Relaxed structures: Co3Ni3Cd2N2

A uniaxial stress strained Co3Ni3Cd2N2 along [100]. Positive strain is tensile. The atoms and the rest of the lattice relaxed, so that the only stress is the imposed one.

Co3Ni3Cd2N2 (Pmmm), +1.5% uniaxial strain along [100], spin-polarized, relaxed in PBEsol:
{"group": "Pmmm", "cell": {"a": 3.775, "b": 3.787, "c": 7.665}, "sites": [["Cd", "2q", 0, 0, 0.2497], ["Co", "1b", 0.5, 0, 0], ["Co", "1d", 0.5, 0, 0.5], ["Co", "1e", 0, 0.5, 0], ["N", "1f", 0.5, 0.5, 0], ["N", "1h", 0.5, 0.5, 0.5], ["Ni", "1g", 0, 0.5, 0.5], ["Ni", "2t", 0.5, 0.5, 0.2501]]}

Co3Ni3Cd2N2 (Pmmm), +3% uniaxial strain along [100], spin-polarized, relaxed in PBEsol:
{"group": "Pmmm", "cell": {"a": 3.761, "b": 3.843, "c": 7.631}, "sites": [["Cd", "2q", 0, 0, 0.2496], ["Co", "1b", 0.5, 0, 0], ["Co", "1d", 0.5, 0, 0.5], ["Co", "1e", 0, 0.5, 0], ["N", "1f", 0.5, 0.5, 0], ["N", "1h", 0.5, 0.5, 0.5], ["Ni", "1g", 0, 0.5, 0.5], ["Ni", "2t", 0.5, 0.5, 0.2502]]}

Co3Ni3Cd2N2 (Pmmm), +4.5% uniaxial strain along [100], spin-polarized, relaxed in PBEsol:
{"group": "Pmmm", "cell": {"a": 3.748, "b": 3.899, "c": 7.601}, "sites": [["Cd", "2q", 0, 0, 0.2495], ["Co", "1b", 0.5, 0, 0], ["Co", "1d", 0.5, 0, 0.5], ["Co", "1e", 0, 0.5, 0], ["N", "1f", 0.5, 0.5, 0], ["N", "1h", 0.5, 0.5, 0.5], ["Ni", "1g", 0, 0.5, 0.5], ["Ni", "2t", 0.5, 0.5, 0.2503]]}

Co3Ni3Cd2N2 (Pmmm), +4.5% uniaxial strain along [100], other dimensions held, spin-polarized, relaxed in PBEsol:
{"group": "Pmmm", "cell": {"a": 3.79, "b": 3.899, "c": 7.7}, "sites": [["Cd", "2q", 0, 0, 0.2495], ["Co", "1b", 0.5, 0, 0], ["Co", "1d", 0.5, 0, 0.5], ["Co", "1e", 0, 0.5, 0], ["N", "1f", 0.5, 0.5, 0], ["N", "1h", 0.5, 0.5, 0.5], ["Ni", "1g", 0, 0.5, 0.5], ["Ni", "2t", 0.5, 0.5, 0.2502]]}
